Relaxed structures: CsKBr2

Films of CsKBr2 with (11-20) faces were cut to different thicknesses. Each has the bulk's composition, and bare surfaces. Indices refer to the conventional cell of the ordered crystal (R-3m). On the cubic axes of the simpler crystal in which K and Cs aren't told apart, (11-20) is of the type {110}. The in-plane lattice was held at the bulk's, and all atoms relaxed.

The (11-20) surface of CsKBr2 (R-3m), 7.5 Å film, relaxed in PBE (GPAW):
12
Lattice="8.6668 0.001 0 -2.8422 8.1114 0 0 0 17.9714" pbc="T T F"
Cs 4.333 0.001 6.395
Br 1.181 2.053 6.565
Br 4.643 6.06 6.565
K -1.421 4.056 6.854
K 0 0 8.986
Br 5.883 1.954 8.986
Cs 2.912 4.056 8.986
Br -0.058 6.159 8.986
K -1.421 4.056 11.117
Br 1.181 2.053 11.406
Br 4.643 6.06 11.406
Cs 4.333 0.001 11.577
